Ge2BiSb3Te4Se4 (Cm)

This crystal was modelled from Ge2BiSb3Te8 (Cm; itself made from GeSb2Te4 by substitution) by replacing 50% of the Te by Se in an ordered pattern.

PBEsol: plane-wave DFT (our DFT code), gave the structure
PET-OMat-S: machine-learned potential, relaxed for itself

Computing times, on virtual CPUs of a shared Intel Xeon (Granite Rapids) server
Method | k-points | One run
PBEsol (our DFT code) | 5×5×3 | 4.1 min on 2 CPUs
r2SCAN (our DFT code) | 5×5×3 | 3.8 min on 2 CPUs
HSE06 (VASP) | 3×3×1 | not given
PET-OMat-S | n/a | under 1 s on 1 CPU
One run is the wall time to compute the 14-atom cell from scratch, at fixed geometry with those k-points, plus any analysis of its bands, orbitals and charges, which differs between methods.

A machine-learned potential finds that this structure, once disturbed, distorts and gains at least 18 meV per atom.

Property | Method and value
Formation energy (eV/atom) | PBEsol gives −0.093, PET-OMat-S gives −0.104
Volume per atom (Å³) | PBEsol gives 29.07, PET-OMat-S gives 31.91

It has no band gap in PBEsol.

At 0 K, PET-OMat-S finds it unstable, with imaginary vibration at the zone centre (down to 87i cm⁻¹).

The crystal is monoclinic, Cm (No. 8), with a = 12.983 Å, b = 5.826 Å, c = 11.886 Å, β = 115.1°. Its sites are Ge 2a (0.9906, 0, 0.9895), 2a (0.9920, 0, 0.4904); Sb 2a (0.7411, 0, 0.1123), 2a (0.4747, 0, 0.7261), 2a (0.7471, 0, 0.6160); Te 2a (0.0251, 0, 0.2698), 2a (0.7621, 0, 0.3855), 2a (0.0200, 0, 0.7651), 2a (0.7598, 0, 0.8839); Se 2a (0.2425, 0, 0.1354), 2a (0.5114, 0, 0.5091), 2a (0.2540, 0, 0.6399), 2a (0.5087, 0, 0.0016); Bi 2a (0.4708, 0, 0.2255). Bi has 3 Se at 2.69 to 3.18 and 2 Te at 2.99 Å; Sb has 3 Se at 2.60 to 3.11 and 3 Te at 2.83 to 3.36 Å.